Relaxed structures: InTe

In InTe, one In atom in 16 was replaced by Si or Ag. All runs used one cell of 32 atoms, in which the atoms and the lattice relaxed.

InTe (Fm-3m), relaxed in SOGGA (VASP):
{"group": "Fm-3m", "cell": {"a": 6.119}, "sites": [["In", "4a", 0, 0, 0], ["Te", "4b", 0, 0, 0.5]]}

Si substituting for In in InTe (Fm-3m), 1 in 16, relaxed in r2SCAN (VASP):
{"group": "Im-3m", "cell": {"a": 12.419}, "sites": [["In", "6b", 0, 0, 0.5], ["In", "24h", 0, 0.2493, 0.2493], ["Si", "2a", 0, 0, 0], ["Te", "8c", 0.25, 0.25, 0.25], ["Te", "12d", 0, 0.25, 0.5], ["Te", "12e", 0, 0, 0.2418]]}

Si substituting for In in InTe (Fm-3m), 1 in 16, relaxed in PBEsol (GPAW):
{"group": "Im-3m", "cell": {"a": 12.233}, "sites": [["In", "6b", 0, 0, 0.5], ["In", "24h", 0, 0.2493, 0.2493], ["Si", "2a", 0, 0, 0], ["Te", "8c", 0.25, 0.25, 0.25], ["Te", "12d", 0, 0.25, 0.5], ["Te", "12e", 0, 0, 0.2409]]}

Si substituting for In in InTe (Fm-3m), 1 in 16, relaxed in SOGGA (VASP):
{"group": "Im-3m", "cell": {"a": 12.189}, "sites": [["In", "6b", 0, 0, 0.5], ["In", "24h", 0, 0.2493, 0.2493], ["Si", "2a", 0, 0, 0], ["Te", "8c", 0.25, 0.25, 0.25], ["Te", "12d", 0, 0.25, 0.5], ["Te", "12e", 0, 0, 0.2403]]}

Ag substituting for In in InTe (Fm-3m), 1 in 16, relaxed in r2SCAN (VASP):
{"group": "Im-3m", "cell": {"a": 12.409}, "sites": [["Ag", "2a", 0, 0, 0], ["In", "6b", 0, 0, 0.5], ["In", "24h", 0, 0.249, 0.249], ["Te", "8c", 0.25, 0.25, 0.25], ["Te", "12d", 0, 0.25, 0.5], ["Te", "12e", 0, 0, 0.2455]]}

Ag substituting for In in InTe (Fm-3m), 1 in 16, relaxed in PBEsol (GPAW):
{"group": "Im-3m", "cell": {"a": 12.223}, "sites": [["Ag", "2a", 0, 0, 0], ["In", "6b", 0, 0, 0.5], ["In", "24h", 0, 0.2492, 0.2492], ["Te", "8c", 0.25, 0.25, 0.25], ["Te", "12d", 0, 0.25, 0.5], ["Te", "12e", 0, 0, 0.2434]]}

Ag substituting for In in InTe (Fm-3m), 1 in 16, relaxed in SOGGA (VASP):
{"group": "Im-3m", "cell": {"a": 12.182}, "sites": [["Ag", "2a", 0, 0, 0], ["In", "6b", 0, 0, 0.5], ["In", "24h", 0, 0.2493, 0.2493], ["Te", "8c", 0.25, 0.25, 0.25], ["Te", "12d", 0, 0.25, 0.5], ["Te", "12e", 0, 0, 0.243]]}
